Magnetic moments of HoNi2GeSi (P4/nmm)

The starting structure is that of EuPt2Ge2 (P21/m), with Eu replaced by Ho, Pt replaced by Ni, and the Ge on one of its sites replaced by Si.

VASP relaxed the atoms and the lattice in PBE, with PBE PAW potentials (Si, Ni_pv, Ge_d, Ho_3), a 520 eV cutoff, Gaussian smearing of 0.1 eV and 7×7×3 k-points along the computed cell's own vectors. The spins are collinear and spin–orbit coupling is left out, so no moment has an orbital part. An atom's moment is the part within a sphere round it, so the atoms' moments needn't add up to the cell's.

Computing times, on virtual CPUs of a shared server
Method | k-points | Work | Runs | Total CPU time
PBE (VASP) | 7×7×3 | 1 cell of 10 atoms, relaxed | 5 | 2.8 h
A total includes any relaxation, mostly from another method's geometry, and further runs for band edges, spin states, other properties or references, whose cells and meshes can differ.

The 4f electrons of Ho are frozen in the core, as in Ho³⁺, so no computed moment includes theirs. By Hund's rules the free ion has 10 μB, from spin and orbit together, and a crystal's field can lower that. The PBE formation energy is against the pure elements, each relaxed by the same method, and has no fitted corrections. In a test on known compounds, such values lay typically 0.05 eV per atom from measured enthalpies, and over 0.18 in one case of ten. It doesn't show whether the crystal is stable against other compounds.

The crystal is tetragonal, P4/nmm (No. 129, origin choice 1), with a = 3.974 Å, c = 9.681 Å. These and the sites are of the conventional cell, and the computed one has 10 atoms.

Element | Site | Position | Spin moment in PBE, without the 4f electrons of Ho (μB)
Si | 2b | 0, 0, 1/2 | 0.00
Ni | 2c | 1/2, 0, 0.3801 | 0.00
Ni | 2a | 0, 0, 0 | 0.00
Ge | 2c | 1/2, 0, 0.1361 | 0.00
Ho | 2c | 0, 1/2, 0.2558 | 0.00

Net spin moment of the 10-atom cell, without the 4f electrons of Ho: PBE gives 0.01 μB
Formation energy: PBE gives −0.770 eV/atom
Volume: PBE gives 15.29 Å³ per atom

In PBE the state given has no atom with a moment of 0.1 μB or more, and no gap or one of under 0.1 eV. Its spins started with sizes of 1.5 μB on Ni. The crystal was first relaxed from a start with parallel spins, and two other patterns of signs were then tried at that geometry. Both ended with much the same moments as the first. An order that wasn't tried may lie lower. The relaxation kept the symmetry of the atoms and their starting spins. Any distortions of under 0.02 Å were then averaged out. The crystal started in the space group P21/m and ended in P4/nmm.